Tetragonal TlGe2Sb from first principles

This crystal was built from GaGe2Sb (I-42d) by replacing Ga by Tl.

r2SCAN: meta-GGA DFT (our DFT code), gave the structure
PBEsol: plane-wave DFT (our DFT code), relaxed for itself
SevenNet-l3i5: machine-learned potential, relaxed for itself
HISS: hybrid DFT (our DFT code), relaxed for itself

Computing times, on virtual CPUs of a shared Intel Xeon server
Method | k-points | One run
r2SCAN (our DFT code) | 9×9×9 | 3.8 min on 1 CPU
PBEsol (our DFT code) | 9×9×9 | 2.5 min on 1 CPU
SCAN+rVV10 (VASP) | 9×9×9 | not given
MS2 (VASP) | 9×9×9 | not given
HSE06 (our DFT code) | 9×9×9 | 1.8 min on 16 CPUs
HISS (our DFT code) | 9×9×9 | 1.7 min on 16 CPUs
SevenNet-l3i5 | n/a | under 1 s on 1 CPU
One run is the wall time to compute the 8-atom cell from scratch, at fixed geometry with those k-points, plus any analysis of its bands, orbitals and charges, which differs between methods.

HISS tends to make a metal's bands too wide and its moments too large, so a GGA is often nearer to measurement. HISS is a doubly range-separated hybrid on PBE, with exact exchange only at middle range. The density of states is a broadened average over interpolated bands, and can be 20% or more from the value at the Fermi level itself.

Tetragonal, I-42d (No. 122), with a = 6.250 Å, c = 12.352 Å
Tl 4a (0, 0, 0)
Ge 8d (1/4, 0.248, 0.3750)
Sb 4b (0, 0, 1/2)

At 0 K, r2SCAN finds no imaginary vibration at the zone centre, though SevenNet-l3i5 finds a vibration that is very soft or unstable. In r2SCAN it is unstable against its elements.

Property | Method and value
Formation energy (eV/atom) | r2SCAN gives 0.214, PBEsol gives 0.230, SevenNet-l3i5 gives 0.260
Volume per atom (Å³) | r2SCAN gives 30.15, PBEsol gives 29.82, SevenNet-l3i5 gives 30.91, HISS gives 29.23
Bulk modulus (GPa) | PBEsol gives 44
Density of states at E_F (states/eV per atom) | r2SCAN gives 0.08, PBEsol gives 0.12
Shear modulus (GPa) | PBEsol gives 21
Debye temperature from elasticity (K) | PBEsol gives 190
Highest phonon at Γ (cm⁻¹) | r2SCAN gives 204, PBEsol gives 201, SevenNet-l3i5 gives 178

It has no band gap in r2SCAN. It has none in HSE06 either.